Computed properties of RuNiCu2Al4 (Cmmm)

The starting structure is that of AlCu (Pm-3m), with 1/4 of the Cu replaced by Ni and 1/4 of the Cu replaced by Ru in one ordered arrangement.

How was it computed?
We optimised the atoms and lattice with plane-wave PBE in VASP, keeping the symmetry. For comparison we relaxed it with the machine-learned potential PET-OMat-S.

Computing times, on virtual CPUs of a shared server
Method | k-points | One run
PBE (VASP) | 7×7×8 | not given
r2SCAN (Quantum ESPRESSO) | 7×7×8 | 7.5 min on 8 CPUs
PET-OMat-S | n/a | under 1 s on 1 CPU
One run is the wall time to compute the 8-atom cell from scratch, at fixed geometry with those k-points, plus any analysis of its bands, orbitals and charges, which differs between methods.

The density of states is a broadened average over interpolated bands, and can be 20% or more from the value at the Fermi level itself. The properties listed below are for a state with no moment on Ni. The k-mesh alone can make changes of about 3% in the density of states, so its trend here is hardly resolved.

Where are the atoms?
The crystal is orthorhombic (Cmmm). Its primitive cell in POSCAR format:
RuNiCu2Al4
1.0
2.937 -4.2269 0
2.937 4.2269 0
0 0 4.2069
Al Ni Cu Ru
4 1 2 1
Direct
0.2403 0.2403 0
0.7597 0.7597 0
0.5 0 0.5
0 0.5 0.5
0 0 0.5
0.7412 0.2588 0
0.2588 0.7412 0
0.5 0.5 0.5

What does the calculation predict?
Method | Formation energy (eV/atom) | Bulk modulus (GPa) | Density of states within 0.4 eV of E_F (states/eV per atom) | Shear modulus (GPa)
PBE | −0.463 | 152 | 0.39 | 67
PET-OMat-S | −0.462 | 150 | n/a | 64

What is known of its stability?
At 0 K, PBE finds no imaginary vibration at the zone centre, though PET-OMat-S finds it unstable, with imaginary vibration in a supercell of 64 atoms (down to 49i cm⁻¹).